Computed properties of CrFeRhGe (F-43m)

CrFeRhGe was derived from MnFeRhGe (F-43m) by replacing Mn by Cr.

Method
Our DFT code relaxed the cell in PBEsol, with our DFT code's soft PAW datasets, plane waves to 420 eV, Gaussian smearing of 0.1 eV. A copy was also relaxed with the hybrid HSE06 (our DFT code), the machine-learned potential MACE-MPA-0 and r2SCAN (our DFT code).

Computing times, on virtual CPUs of a shared AMD EPYC server
Method | k-points | One run
PBEsol (our DFT code) | 11×11×11 | 37 s on 1 CPU
r2SCAN (our DFT code) | 11×11×11 | 29 s on 1 CPU
mBEEF (VASP) | 11×11×11 | not given
HSE06 (our DFT code) | 9×9×9 | 60 s on 8 CPUs
RPA@PBEsol (VASP) | n/a | not given
MACE-MPA-0 | n/a | under 1 s on 1 CPU
PBEsol+DMFT (w2dynamics) | 18×18×18 | not given
One run is the wall time to compute the 4-atom cell from scratch, at fixed geometry with those k-points, plus any analysis of its bands, orbitals and charges, which differs between methods. The RPA's time for a cell covers about twenty starts of its program, on the primitive cell and several k-meshes, which count as one run. DMFT's k-points and times are for primitive cells, which can have fewer atoms, and one run covers its bands and all the iterations of its loop.

The Fermi velocity is from interpolated bands, which at times puts it 10 to 20% too low. HSE06 tends to make a metal's bands too wide and its moments too large, so a GGA is often nearer to measurement. The density of states is a broadened average over interpolated bands, and can be 20% or more from the value at the Fermi level itself. Bulk CrFeRhGe was computed with parallel spins. At its relaxed geometry under PBEsol, the lower of two antiparallel starts ends about 25 meV per magnetic atom higher, and no other order was tried. A review of the runs doubts the highest phonon at Γ from HSE06 (our DFT code), as the run may have ended in a false, metastable or unconverged electronic or spin state.

Structure
Cubic, F-43m (No. 216), with a = 5.828 Å
Cr 4a (0, 0, 0)
Fe 4c (1/4, 1/4, 1/4)
Ge 4b (0, 0, 1/2)
Rh 4d (1/4, 1/4, 3/4)

Properties
Property | PBEsol | HSE06 | MACE-MPA-0 | r2SCAN
Formation energy (eV/atom) | −0.120 | n/a | −0.102 | −0.057
Spin moment per atom (μB) | 0.75 | 1.31 | n/a | 0.77
Volume per atom (Å³) | 12.37 | n/a | 13.14 | 12.64
Density of states at E_F (states/eV per atom) | 1.08 | 0.86 | n/a | 0.70
Highest phonon at Γ (cm⁻¹) | 230 | n/a | 202 | n/a
Mean Fermi velocity (10⁵ m/s) | 1.4 | n/a | n/a | 1.9

It has no band gap in PBEsol, and the states at the Fermi level are mainly Cr d and Fe d. It has none in HSE06 either. Dynamical mean-field theory (PBEsol+DMFT in w2dynamics; U = 4.5 eV and J = 0.7 eV on Cr d; U = 6.6 eV and J = 0.82 eV on Fe d; U = 4.5 eV and J = 0.67 eV on Rh d) describes the paramagnet at 600 K. Such results depend on U and J. The paramagnet is a metal whose carriers scatter strongly off the large moments of Cr, so no mass enhancement is given. It has unscreened d moments of up to 2.9 μB.

Experiment
The measured saturation moment per atom is 0.725 μB at 3 K (Venkateswara et al., 2019; on samples of about this composition whose sites are disordered; it includes the orbital moment), while PBEsol gives 0.75 μB.

Stability
At 0 K, PBEsol finds it unstable against strain. The RPA's numerical error is about 5 meV per atom in a crystal with a clear gap and 15 in one without (40 in a magnetic metal), or at times three times that, so it doesn't resolve smaller differences. Its formation energies count from magnetic elements whose own energies can be 0.1 to 0.2 eV per atom off. In RPA@PBEsol (VASP), at the PBEsol geometry and so with some strain energy, this crystal's formation energy from the elements is −0.115 eV/atom.